Crystal record: Co2In3Ni2 (R3m)

Co2In3Ni2 was derived from Co2Pd3Ni2 (R3m; itself made from Ni by substitution) by replacing Pd by In.

Method
The DFT code relaxed the cell in PBEsol, with the DFT code's soft PAW datasets, plane waves to 420 eV, Gaussian smearing of 0.1 eV. That geometry also served for r2SCAN. A copy was also relaxed with the machine-learned potential SevenNet-l3i5.

Computing times, on virtual CPUs of a shared AMD EPYC server
Method | k-points | One run
PBEsol | 15×15×15 | 3.4 min on 4 CPUs
r2SCAN | 15×15×15 | 3.5 min on 4 CPUs
SevenNet-l3i5 | n/a | under 1 s on 1 CPU
PBEsol+DMFT (w2dynamics) | 14×14×14 | not given
One run is the wall time to compute the 7-atom cell from scratch, at fixed geometry with those k-points, plus any analysis of its bands, orbitals and charges, which differs between methods. DMFT's k-points and times are for primitive cells, which can have fewer atoms, and one run covers its bands and all the iterations of its loop.

A machine-learned potential finds that this structure, once disturbed, distorts and gains at least 255 meV per atom. The density of states is a broadened average over interpolated bands, and can be 20% or more from the value at the Fermi level itself. Bulk Co2In3Ni2 was computed with parallel spins. At its relaxed geometry under PBEsol, the lower of two antiparallel starts ends within 15 meV per magnetic atom, so the true order is left open.

Structure
{"space_group": "R3m (No. 160, hexagonal axes)", "abc_angstrom": [2.949, 2.949, 43.09], "angles": [90, 90, 120], "sites": [["Co", "3a", 0, 0, 0.2741], ["Co", "3a", 0, 0, 0.4352], ["Ni", "3a", 0, 0, 0.5687], ["Ni", "3a", 0, 0, 0.862], ["In", "3a", 0, 0, 0.9897], ["In", "3a", 0, 0, 0.1485], ["In", "3a", 0, 0, 0.7218]]}

Properties
Formation energy (eV/atom): PBEsol gives 0.388, SevenNet-l3i5 gives 0.340
Spin moment per atom (μB): PBEsol gives 0.46, r2SCAN gives 0.57
Volume per atom (Å³): PBEsol gives 15.45, SevenNet-l3i5 gives 16.36
Density of states at E_F (states/eV per atom): PBEsol gives 1.18, r2SCAN gives 0.71

It has no band gap in PBEsol, and the states at the Fermi level are mainly Co d and Ni d. Dynamical mean-field theory (PBEsol+DMFT in w2dynamics; U = 7.3 eV and J = 0.88 eV on Co d; U = 8.5 eV and J = 0.93 eV on Ni d) describes the paramagnet at 600 K. Such results depend on U and J. The paramagnet is a metal whose quasiparticles are damped, so its mass enhancement is rough. It has a mass enhancement of 3.0 and unscreened d moments of up to 1.2 μB.

Stability
At 0 K, SevenNet-l3i5 finds almost no stiffness against one strain. In PBEsol it is unstable against its elements.